Relaxed structures: NaLiTaNbO6

Biaxial strain was applied to NaLiTaNbO6 in the (11-20) plane. Positive strain is tensile. Indices refer to the conventional cell of the ordered crystal (R3). The atoms and the rest of the lattice relaxed, so that the only stress is the imposed one.

NaLiTaNbO6 (R3), -3% biaxial strain in the (11-20) plane, relaxed in PBE (VASP):
10
Lattice="3.9118 -2.7244 2.7681 0.2698 -5.4241 0.023 3.9039 -2.7018 -2.7344" pbc="T T T"
O 3.455 -4.221 -1.661
O 3.663 -6.838 -1.169
O 5.842 -5.166 -0.443
Nb 7.778 -5.46 0.022
Na 2.089 -2.809 0.048
Li 6.336 -8.511 0.109
Ta 3.991 -5.405 0.056
O 2.05 -5.226 0.596
O 4.262 -3.616 1.085
O 4.277 -6.389 1.643

NaLiTaNbO6 (R3), -1.5% biaxial strain in the (11-20) plane, relaxed in PBE (VASP):
10
Lattice="3.9721 -2.7622 2.7376 0.274 -5.508 0.0149 3.9645 -2.7479 -2.712" pbc="T T T"
O 3.524 -4.263 -1.634
O 3.719 -6.924 -1.17
O 5.921 -5.269 -0.416
Ta 4.063 -5.479 0.036
Nb 7.917 -5.53 0.02
Na 2.129 -2.862 0.027
Li 6.461 -8.668 0.073
O 2.076 -5.314 0.564
O 4.302 -3.676 1.077
O 4.308 -6.484 1.629

NaLiTaNbO6 (R3), +1.5% biaxial strain in the (11-20) plane, relaxed in PBE (VASP):
10
Lattice="4.0829 -2.8284 2.6602 0.2823 -5.6758 -0.0228 4.0954 -2.8495 -2.7011" pbc="T T T"
O 3.656 -4.314 -1.574
O 3.834 -7.084 -1.223
O 6.065 -5.431 -0.426
Li 6.699 -9.032 -0.111
Nb 0.314 -5.668 -0.019
Ta 4.212 -5.63 -0.05
Na 2.22 -2.968 -0.034
O 2.123 -5.496 0.505
O 4.363 -3.817 1.077
O 4.393 -6.688 1.548

NaLiTaNbO6 (R3), +3% biaxial strain in the (11-20) plane, relaxed in PBE (VASP):
10
Lattice="4.1359 -2.8561 2.6198 0.2865 -5.7597 -0.0542 4.1632 -2.9058 -2.7144" pbc="T T T"
O 3.729 -4.314 -1.533
O 3.888 -7.15 -1.282
O 6.131 -5.508 -0.46
Li 6.806 -9.245 -0.247
Nb 0.348 -5.739 -0.051
Ta 4.28 -5.707 -0.113
Na 2.26 -3.012 -0.074
O 2.149 -5.581 0.468
O 4.404 -3.901 1.095
O 4.442 -6.802 1.482

NaLiTaNbO6 (R3), +3% biaxial strain in the (11-20) plane, other dimensions held, relaxed in PBE (VASP):
10
Lattice="4.1496 -2.8809 2.7005 0.2865 -5.7596 0 4.1496 -2.8809 -2.7005" pbc="T T T"
O 3.761 -4.305 -1.51
O 3.893 -7.135 -1.228
O 6.135 -5.506 -0.364
Li 6.826 -9.244 -0.085
Nb 0.33 -5.755 0.021
Ta 4.28 -5.711 -0.01
Na 2.258 -3.014 -0.017
O 2.146 -5.569 0.476
O 4.379 -3.912 1.155
O 4.429 -6.806 1.561
